Relaxed structures: ScInAlN3

Biaxial strain was applied to ScInAlN3 in the (001) plane. Positive strain is tensile. Indices refer to the conventional cell of the ordered crystal (Cm). The atoms and the rest of the lattice relaxed, so that the only stress is the imposed one.

ScInAlN3 (Cm), -1.2% biaxial strain in the (001) plane, relaxed in PBEsol (VASP):
{"group": "Cm", "cell": {"a": 15.973, "b": 3.074, "c": 5.519, "beta": 108.5}, "sites": [["Al", "2a", 0.167, 0.5, 0.3375], ["Al", "2a", 0.4961, 0, 0.461], ["In", "2a", 0.1612, 0, 0.8277], ["In", "2a", 0.3378, 0, 0.665], ["N", "2a", 0.0792, 0, 0.4168], ["N", "2a", 0.0882, 0.5, 0.9664], ["N", "2a", 0.2446, 0, 0.2625], ["N", "2a", 0.2459, 0.5, 0.7263], ["N", "2a", 0.4167, 0, 0.099], ["N", "2a", 0.4308, 0.5, 0.571], ["Sc", "2a", 0.0033, 0, 0.0006], ["Sc", "2a", 0.3293, 0.5, 0.1661]]}

ScInAlN3 (Cm), -2.4% biaxial strain in the (001) plane, relaxed in PBEsol (VASP):
{"group": "Cm", "cell": {"a": 15.765, "b": 3.037, "c": 5.571, "beta": 107.82}, "sites": [["Al", "2a", 0.1663, 0.5, 0.3374], ["Al", "2a", 0.4956, 0, 0.4554], ["In", "2a", 0.1603, 0, 0.8254], ["In", "2a", 0.338, 0, 0.6627], ["N", "2a", 0.0799, 0, 0.4159], ["N", "2a", 0.0894, 0.5, 0.9714], ["N", "2a", 0.2447, 0, 0.2658], ["N", "2a", 0.2468, 0.5, 0.7309], ["N", "2a", 0.4168, 0, 0.0999], ["N", "2a", 0.4318, 0.5, 0.5723], ["Sc", "2a", 0.0026, 0, 0.9989], ["Sc", "2a", 0.3278, 0.5, 0.1639]]}

ScInAlN3 (Cm), -3.6% biaxial strain in the (001) plane, relaxed in PBEsol (VASP):
{"group": "Cm", "cell": {"a": 15.588, "b": 3.0, "c": 5.813, "beta": 104.18}, "sites": [["Al", "2a", 0.158, 0.5, 0.2958], ["Al", "2a", 0.4937, 0, 0.4458], ["In", "2a", 0.1573, 0, 0.7972], ["In", "2a", 0.3325, 0, 0.6434], ["N", "2a", 0.0831, 0, 0.4134], ["N", "2a", 0.091, 0.5, 0.9696], ["N", "2a", 0.244, 0, 0.2822], ["N", "2a", 0.2598, 0.5, 0.7942], ["N", "2a", 0.4219, 0, 0.123], ["N", "2a", 0.4356, 0.5, 0.5915], ["Sc", "2a", 0.3262, 0.5, 0.1604], ["Sc", "2a", 0.4971, 0.5, 0.9836]]}

ScInAlN3 (Cm), -3.6% biaxial strain in the (001) plane, other dimensions held, relaxed in PBEsol (VASP):
{"group": "Cm", "cell": {"a": 15.585, "b": 3.0, "c": 5.456, "beta": 108.48}, "sites": [["Al", "2a", 0.1658, 0.5, 0.3385], ["Al", "2a", 0.4974, 0, 0.4644], ["In", "2a", 0.1616, 0, 0.8285], ["In", "2a", 0.3388, 0, 0.6647], ["N", "2a", 0.0804, 0, 0.415], ["N", "2a", 0.0871, 0.5, 0.961], ["N", "2a", 0.2436, 0, 0.2635], ["N", "2a", 0.2468, 0.5, 0.7283], ["N", "2a", 0.4168, 0, 0.1007], ["N", "2a", 0.4315, 0.5, 0.5708], ["Sc", "2a", 0.002, 0, 0.9994], ["Sc", "2a", 0.3282, 0.5, 0.1653]]}
